Relaxed structures: SrTiO3

A uniaxial stress strained SrTiO3 along [111]. Positive strain is tensile. The atoms and the rest of the lattice relaxed, so that the only stress is the imposed one.

SrTiO3 (Pm-3m), -2.4% uniaxial strain along [111], relaxed in PBEsol (VASP):
{"group": "R-3m", "cell": {"a": 5.543, "c": 6.586}, "sites": [["O", "9e", 0, 0.5, 0], ["Sr", "3a", 0, 0, 0], ["Ti", "3b", 0, 0, 0.5]]}

SrTiO3 (Pm-3m), -1.2% uniaxial strain along [111], relaxed in PBEsol (VASP):
{"group": "R-3m", "cell": {"a": 5.526, "c": 6.667}, "sites": [["O", "9e", 0, 0.5, 0], ["Sr", "3a", 0, 0, 0], ["Ti", "3b", 0, 0, 0.5]]}

SrTiO3 (Pm-3m), +1.2% uniaxial strain along [111], relaxed in PBEsol (VASP):
{"group": "R-3m", "cell": {"a": 5.494, "c": 6.829}, "sites": [["O", "9e", 0, 0.5, 0], ["Sr", "3a", 0, 0, 0], ["Ti", "3b", 0, 0, 0.5]]}

SrTiO3 (Pm-3m), +2.4% uniaxial strain along [111], relaxed in PBEsol (VASP):
{"group": "R-3m", "cell": {"a": 5.478, "c": 6.91}, "sites": [["O", "9e", 0, 0.5, 0], ["Sr", "3a", 0, 0, 0], ["Ti", "3b", 0, 0, 0.5]]}

SrTiO3 (Pm-3m), +2.4% uniaxial strain along [111], other dimensions held, relaxed in PBEsol (VASP):
{"group": "R-3m", "cell": {"a": 5.51, "c": 6.91}, "sites": [["O", "9e", 0, 0.5, 0], ["Sr", "3a", 0, 0, 0], ["Ti", "3b", 0, 0, 0.5]]}
